Relaxed structures: ZrCo6Ge3Si3

A uniaxial stress strained ZrCo6Ge3Si3 along [1-100]. Positive strain is tensile. The atoms and the rest of the lattice relaxed, so that the only stress is the imposed one.

ZrCo6Ge3Si3 (P-6m2), relaxed in r2SCAN (VASP):
{"group": "P-6m2", "cell": {"a": 4.948, "c": 7.551}, "sites": [["Co", "6n", 0.0021, 0.501, 0.2459], ["Ge", "1f", "2/3", "1/3", 0.5], ["Ge", "2g", 0, 0, 0.3411], ["Si", "1c", "1/3", "2/3", 0], ["Si", "1d", "1/3", "2/3", 0.5], ["Si", "1e", "2/3", "1/3", 0], ["Zr", "1a", 0, 0, 0]]}

ZrCo6Ge3Si3 (P-6m2), relaxed in PBEsol (GPAW):
{"group": "P-6m2", "cell": {"a": 4.933, "c": 7.574}, "sites": [["Co", "6n", 0.0019, 0.501, 0.2456], ["Ge", "1f", "2/3", "1/3", 0.5], ["Ge", "2g", 0, 0, 0.3407], ["Si", "1c", "1/3", "2/3", 0], ["Si", "1d", "1/3", "2/3", 0.5], ["Si", "1e", "2/3", "1/3", 0], ["Zr", "1a", 0, 0, 0]]}

ZrCo6Ge3Si3 (P-6m2), relaxed in LDA (CP2K):
{"group": "P-6m2", "cell": {"a": 4.893, "c": 7.471}, "sites": [["Co", "6n", 0.0018, 0.5009, 0.2461], ["Ge", "1f", "2/3", "1/3", 0.5], ["Ge", "2g", 0, 0, 0.341], ["Si", "1c", "1/3", "2/3", 0], ["Si", "1d", "1/3", "2/3", 0.5], ["Si", "1e", "2/3", "1/3", 0], ["Zr", "1a", 0, 0, 0]]}

ZrCo6Ge3Si3 (P-6m2), -0.8% uniaxial strain along [1-100], relaxed in r2SCAN (VASP):
{"group": "Amm2", "cell": {"a": 7.563, "b": 4.957, "c": 8.502}, "sites": [["Co", "4c", 0.2463, 0, 0.499], ["Co", "8f", 0.2456, 0.2484, 0.2504], ["Ge", "2b", 0.5, 0, 0.6668], ["Ge", "4c", 0.3412, 0, 0.0001], ["Si", "2a", 0, 0, 0.3342], ["Si", "2a", 0, 0, 0.6658], ["Si", "2b", 0.5, 0, 0.3332], ["Zr", "2a", 0, 0, 0]]}

ZrCo6Ge3Si3 (P-6m2), -0.8% uniaxial strain along [1-100], relaxed in PBEsol (GPAW):
{"group": "Amm2", "cell": {"a": 7.586, "b": 4.942, "c": 8.476}, "sites": [["Co", "4c", 0.246, 0, 0.4991], ["Co", "8f", 0.2453, 0.2486, 0.2504], ["Ge", "2b", 0.5, 0, 0.6668], ["Ge", "4c", 0.3407, 0, 0.0001], ["Si", "2a", 0, 0, 0.3341], ["Si", "2a", 0, 0, 0.6659], ["Si", "2b", 0.5, 0, 0.3332], ["Zr", "2a", 0, 0, 0]]}

ZrCo6Ge3Si3 (P-6m2), -0.8% uniaxial strain along [1-100], relaxed in LDA (CP2K):
{"group": "Amm2", "cell": {"a": 7.483, "b": 4.903, "c": 8.407}, "sites": [["Co", "4c", 0.2464, 0, 0.4991], ["Co", "8f", 0.2459, 0.2486, 0.2504], ["Ge", "2b", 0.5, 0, 0.6667], ["Ge", "4c", 0.341, 0, 0.0001], ["Si", "2a", 0, 0, 0.3341], ["Si", "2a", 0, 0, 0.6659], ["Si", "2b", 0.5, 0, 0.3333], ["Zr", "2a", 0, 0, 0]]}

ZrCo6Ge3Si3 (P-6m2), +0.8% uniaxial strain along [1-100], relaxed in r2SCAN (VASP):
{"group": "Amm2", "cell": {"a": 7.539, "b": 4.94, "c": 8.639}, "sites": [["Co", "4c", 0.2455, 0, 0.5011], ["Co", "8f", 0.2461, 0.2484, 0.7494], ["Ge", "2b", 0.5, 0, 0.3334], ["Ge", "4c", 0.3411, 0, 0.0001], ["Si", "2a", 0, 0, 0.3325], ["Si", "2a", 0, 0, 0.6675], ["Si", "2b", 0.5, 0, 0.6666], ["Zr", "2a", 0, 0, 0]]}

ZrCo6Ge3Si3 (P-6m2), +0.8% uniaxial strain along [1-100], relaxed in PBEsol (GPAW):
{"group": "Amm2", "cell": {"a": 7.563, "b": 4.924, "c": 8.612}, "sites": [["Co", "4c", 0.2452, 0, 0.501], ["Co", "8f", 0.2458, 0.2486, 0.7495], ["Ge", "2b", 0.5, 0, 0.3335], ["Ge", "4c", 0.3406, 0, 0.0001], ["Si", "2a", 0, 0, 0.3326], ["Si", "2a", 0, 0, 0.6674], ["Si", "2b", 0.5, 0, 0.6666], ["Zr", "2a", 0, 0, 0]]}

ZrCo6Ge3Si3 (P-6m2), +0.8% uniaxial strain along [1-100], relaxed in LDA (CP2K):
{"group": "Amm2", "cell": {"a": 7.459, "b": 4.885, "c": 8.543}, "sites": [["Co", "4c", 0.2458, 0, 0.5009], ["Co", "8f", 0.2463, 0.2486, 0.7495], ["Ge", "2b", 0.5, 0, 0.3334], ["Ge", "4c", 0.341, 0, 0.0001], ["Si", "2a", 0, 0, 0.3326], ["Si", "2a", 0, 0, 0.6674], ["Si", "2b", 0.5, 0, 0.6666], ["Zr", "2a", 0, 0, 0]]}

ZrCo6Ge3Si3 (P-6m2), +1.6% uniaxial strain along [1-100], relaxed in r2SCAN (VASP):
{"group": "Amm2", "cell": {"a": 7.527, "b": 4.933, "c": 8.708}, "sites": [["Co", "4c", 0.2452, 0, 0.5011], ["Co", "8f", 0.2463, 0.2484, 0.7493], ["Ge", "2b", 0.5, 0, 0.3334], ["Ge", "4c", 0.341, 0, 0.0003], ["Si", "2a", 0, 0, 0.3317], ["Si", "2a", 0, 0, 0.6683], ["Si", "2b", 0.5, 0, 0.6666], ["Zr", "2a", 0, 0, 0]]}

ZrCo6Ge3Si3 (P-6m2), +1.6% uniaxial strain along [1-100], relaxed in PBEsol (GPAW):
{"group": "Amm2", "cell": {"a": 7.551, "b": 4.916, "c": 8.681}, "sites": [["Co", "4c", 0.2449, 0, 0.501], ["Co", "8f", 0.246, 0.2486, 0.7494], ["Ge", "2b", 0.5, 0, 0.3336], ["Ge", "4c", 0.3406, 0, 0.0002], ["Si", "2a", 0, 0, 0.3319], ["Si", "2a", 0, 0, 0.6681], ["Si", "2b", 0.5, 0, 0.6665], ["Zr", "2a", 0, 0, 0]]}

ZrCo6Ge3Si3 (P-6m2), +1.6% uniaxial strain along [1-100], relaxed in LDA (CP2K):
{"group": "Amm2", "cell": {"a": 7.448, "b": 4.876, "c": 8.611}, "sites": [["Co", "4c", 0.2456, 0, 0.501], ["Co", "8f", 0.2464, 0.2486, 0.7494], ["Ge", "2b", 0.5, 0, 0.3334], ["Ge", "4c", 0.341, 0, 0.0002], ["Si", "2a", 0, 0, 0.3319], ["Si", "2a", 0, 0, 0.668], ["Si", "2b", 0.5, 0, 0.6667], ["Zr", "2a", 0, 0, 0]]}

ZrCo6Ge3Si3 (P-6m2), +1.6% uniaxial strain along [1-100], other dimensions held, relaxed in r2SCAN (VASP):
{"group": "Amm2", "cell": {"a": 7.551, "b": 4.948, "c": 8.708}, "sites": [["Co", "4c", 0.2453, 0, 0.5011], ["Co", "8f", 0.2462, 0.2484, 0.7493], ["Ge", "2b", 0.5, 0, 0.3334], ["Ge", "4c", 0.3409, 0, 0.0002], ["Si", "2a", 0, 0, 0.3319], ["Si", "2a", 0, 0, 0.668], ["Si", "2b", 0.5, 0, 0.6666], ["Zr", "2a", 0, 0, 0]]}

ZrCo6Ge3Si3 (P-6m2), +1.6% uniaxial strain along [1-100], other dimensions held, relaxed in PBEsol (GPAW):
{"group": "Amm2", "cell": {"a": 7.574, "b": 4.933, "c": 8.681}, "sites": [["Co", "4c", 0.245, 0, 0.501], ["Co", "8f", 0.2459, 0.2486, 0.7494], ["Ge", "2b", 0.5, 0, 0.3335], ["Ge", "4c", 0.3405, 0, 0.0002], ["Si", "2a", 0, 0, 0.3321], ["Si", "2a", 0, 0, 0.6678], ["Si", "2b", 0.5, 0, 0.6666], ["Zr", "2a", 0, 0, 0]]}

ZrCo6Ge3Si3 (P-6m2), +1.6% uniaxial strain along [1-100], other dimensions held, relaxed in LDA (CP2K):
{"group": "Amm2", "cell": {"a": 7.471, "b": 4.893, "c": 8.611}, "sites": [["Co", "4c", 0.2457, 0, 0.501], ["Co", "8f", 0.2463, 0.2486, 0.7494], ["Ge", "2b", 0.5, 0, 0.3334], ["Ge", "4c", 0.3409, 0, 0.0002], ["Si", "2a", 0, 0, 0.3322], ["Si", "2a", 0, 0, 0.6678], ["Si", "2b", 0.5, 0, 0.6667], ["Zr", "2a", 0, 0, 0]]}
